AgHg2BS4 (Pmn21)

The starting structure is a calculated one from the Alexandria database (agm004786325).

The geometry is from HSE06 (our DFT code, 420 eV cutoff) under symmetry constraints. Single-point runs followed with the hybrid B3PW91 (VASP). Values from r2SCAN (our DFT code) and the machine-learned potential PET-MAD-S 1.6 follow a separate relaxation.

Computing times, on virtual CPUs of a shared AMD EPYC server
Method | k-points | One run
HSE06 (our DFT code) | 3×3×3 | 80 s on 2 CPUs
r2SCAN (our DFT code) | 4×4×4 | 2.4 min on 1 CPU
mBJ (VASP) | 4×4×4 | not given
B3PW91 (VASP) | 2×2×2 | not given
PET-MAD-S 1.6 | n/a | under 1 s on 1 CPU
One run is the wall time to compute the 16-atom cell from scratch, at fixed geometry with those k-points, plus any analysis of its bands, orbitals and charges, which differs between methods. Semilocal runs correct the energies, forces and stresses of HSE06 (our DFT code) for a coarse k-mesh, and a single run's time leaves them out.

Spin-orbit coupling is left out of the properties listed below, though the crystal holds Hg. The formation energy's elemental references include the S8 molecule. B3PW91 is Becke's global hybrid of three parameters, with PW91 correlation. The HSE06 k-mesh is coarse, which can put its gap about 0.05 eV off.

Band gap (eV): HSE06 gives 1.66, r2SCAN gives 0.99, B3PW91 gives 2.01
Formation energy (eV/atom): HSE06 gives −0.295, r2SCAN gives −0.297, PET-MAD-S 1.6 gives −0.307
Volume per atom (Å³): HSE06 gives 20.86, r2SCAN gives 20.82, PET-MAD-S 1.6 gives 20.82
Bulk modulus (GPa): PET-MAD-S 1.6 gives 66
Harmonic-mean electron mass (m_e): r2SCAN gives 0.138
Shear modulus (GPa): PET-MAD-S 1.6 gives 22

In HSE06 the gap is direct.

At 0 K, HSE06 finds no imaginary vibration at the zone centre.

data_AgHg2BS4
_symmetry_space_group_name_H-M 'Pmn21'
_symmetry_Int_Tables_number 31
_cell_length_a 7.849
_cell_length_b 6.611
_cell_length_c 6.432
_cell_angle_alpha 90
_cell_angle_beta 90
_cell_angle_gamma 90
loop_
_atom_site_label
_atom_site_fract_x
_atom_site_fract_y
_atom_site_fract_z
B1 0 0.1883 0.5043
S1 0 0.9153 0.3962
S2 0 0.1928 0.8049
S3 0.2071 0.3184 0.4109
Ag1 0 0.8542 0.0016
Hg1 0.256 0.3058 0.0228

Ag has 4 S at 2.57 to 2.63 Å; Hg has 4 S at 2.53 to 2.60 Å; B has 4 S at 1.93 Å.